Relaxed structures: YScAg4

In YScAg4, every Ag atom was replaced by Cu, Zn or Au. Each began in the structure of YScAg4, and the atoms and the lattice relaxed within its symmetry.

YScAg4 (C2/m), relaxed in PBEsol (our DFT code):
{"group": "C2/m", "cell": {"a": 9.62, "b": 3.589, "c": 7.208, "beta": 111.65}, "sites": [["Ag", "4i", 0.1675, 0.5, 0.8198], ["Ag", "4i", 0.1683, 0.5, 0.3453], ["Sc", "2c", 0, 0, 0.5], ["Y", "2a", 0, 0, 0]]}

YScAg4 (C2/m), relaxed in SG4 (VASP):
{"group": "C2/m", "cell": {"a": 9.657, "b": 3.584, "c": 7.207, "beta": 111.61}, "sites": [["Ag", "4i", 0.1682, 0.5, 0.8207], ["Ag", "4i", 0.1686, 0.5, 0.3453], ["Sc", "2c", 0, 0, 0.5], ["Y", "2a", 0, 0, 0]]}

YScAg4 (C2/m), relaxed in vdW-DF-cx (VASP):
{"group": "C2/m", "cell": {"a": 9.641, "b": 3.592, "c": 7.211, "beta": 111.63}, "sites": [["Ag", "4i", 0.1674, 0.5, 0.8203], ["Ag", "4i", 0.1681, 0.5, 0.345], ["Sc", "2c", 0, 0, 0.5], ["Y", "2a", 0, 0, 0]]}

YScCu4 (C2/m), relaxed in r2SCAN (our DFT code):
{"group": "C2/m", "cell": {"a": 8.971, "b": 3.412, "c": 6.773, "beta": 109.94}, "sites": [["Cu", "4i", 0.1703, 0.5, 0.8023], ["Cu", "4i", 0.1767, 0.5, 0.3534], ["Sc", "2c", 0, 0, 0.5], ["Y", "2a", 0, 0, 0]]}

YScCu4 (C2/m), relaxed in HSE06 (our DFT code):
{"group": "C2/m", "cell": {"a": 9.066, "b": 3.461, "c": 6.81, "beta": 110.4}, "sites": [["Cu", "4i", 0.1698, 0.5, 0.8074], ["Cu", "4i", 0.1755, 0.5, 0.352], ["Sc", "2c", 0, 0, 0.5], ["Y", "2a", 0, 0, 0]]}

YScZn4 (C2/m), relaxed in r2SCAN (our DFT code):
{"group": "C2/m", "cell": {"a": 11.314, "b": 3.163, "c": 6.298, "beta": 106.07}, "sites": [["Sc", "2c", 0, 0, 0.5], ["Y", "2a", 0, 0, 0], ["Zn", "4i", 0.1807, 0.5, 0.3572], ["Zn", "4i", 0.1884, 0.5, 0.8284]]}

YScZn4 (C2/m), relaxed in HSE06 (our DFT code):
{"group": "C2/m", "cell": {"a": 11.58, "b": 3.135, "c": 6.403, "beta": 106.05}, "sites": [["Sc", "2c", 0, 0, 0.5], ["Y", "2a", 0, 0, 0], ["Zn", "4i", 0.1787, 0.5, 0.3547], ["Zn", "4i", 0.1864, 0.5, 0.8292]]}

YScAu4 (C2/m), relaxed in SG4 (VASP):
{"group": "C2/m", "cell": {"a": 9.511, "b": 3.586, "c": 7.2, "beta": 111.91}, "sites": [["Au", "4i", 0.1642, 0.5, 0.819], ["Au", "4i", 0.1649, 0.5, 0.3428], ["Sc", "2c", 0, 0, 0.5], ["Y", "2a", 0, 0, 0]]}

YScAu4 (C2/m), relaxed in vdW-DF-cx (VASP):
{"group": "C2/m", "cell": {"a": 9.536, "b": 3.593, "c": 7.222, "beta": 111.92}, "sites": [["Au", "4i", 0.1637, 0.5, 0.8189], ["Au", "4i", 0.1643, 0.5, 0.3425], ["Sc", "2c", 0, 0, 0.5], ["Y", "2a", 0, 0, 0]]}

YScAu4 (C2/m), relaxed in r2SCAN (our DFT code):
{"group": "C2/m", "cell": {"a": 9.575, "b": 3.634, "c": 7.289, "beta": 111.91}, "sites": [["Au", "4i", 0.1626, 0.5, 0.8168], ["Au", "4i", 0.1644, 0.5, 0.3429], ["Sc", "2c", 0, 0, 0.5], ["Y", "2a", 0, 0, 0]]}

YScAu4 (C2/m), relaxed in HSE06 (our DFT code):
{"group": "C2/m", "cell": {"a": 9.591, "b": 3.65, "c": 7.254, "beta": 111.88}, "sites": [["Au", "4i", 0.1631, 0.5, 0.8172], ["Au", "4i", 0.1642, 0.5, 0.3432], ["Sc", "2c", 0, 0, 0.5], ["Y", "2a", 0, 0, 0]]}

YScZn4 (C2/m), held on the lattice of YScAg4, relaxed in PBEsol (our DFT code):
{"group": "C2/m", "cell": {"a": 9.62, "b": 3.589, "c": 7.208, "beta": 111.65}, "sites": [["Sc", "2c", 0, 0, 0.5], ["Y", "2a", 0, 0, 0], ["Zn", "4i", 0.1703, 0.5, 0.8088], ["Zn", "4i", 0.1773, 0.5, 0.3563]]}

YScZn4 (C2/m), held on the lattice of YScAg4, relaxed in r2SCAN (our DFT code):
{"group": "C2/m", "cell": {"a": 9.728, "b": 3.626, "c": 7.284, "beta": 111.59}, "sites": [["Sc", "2c", 0, 0, 0.5], ["Y", "2a", 0, 0, 0], ["Zn", "4i", 0.1701, 0.5, 0.8042], ["Zn", "4i", 0.1779, 0.5, 0.3583]]}

YScZn4 (C2/m), held on the lattice of YScAg4, relaxed in HSE06 (our DFT code):
{"group": "C2/m", "cell": {"a": 9.779, "b": 3.679, "c": 7.245, "beta": 111.41}, "sites": [["Sc", "2c", 0, 0, 0.5], ["Y", "2a", 0, 0, 0], ["Zn", "4i", 0.1685, 0.5, 0.8081], ["Zn", "4i", 0.1757, 0.5, 0.3568]]}
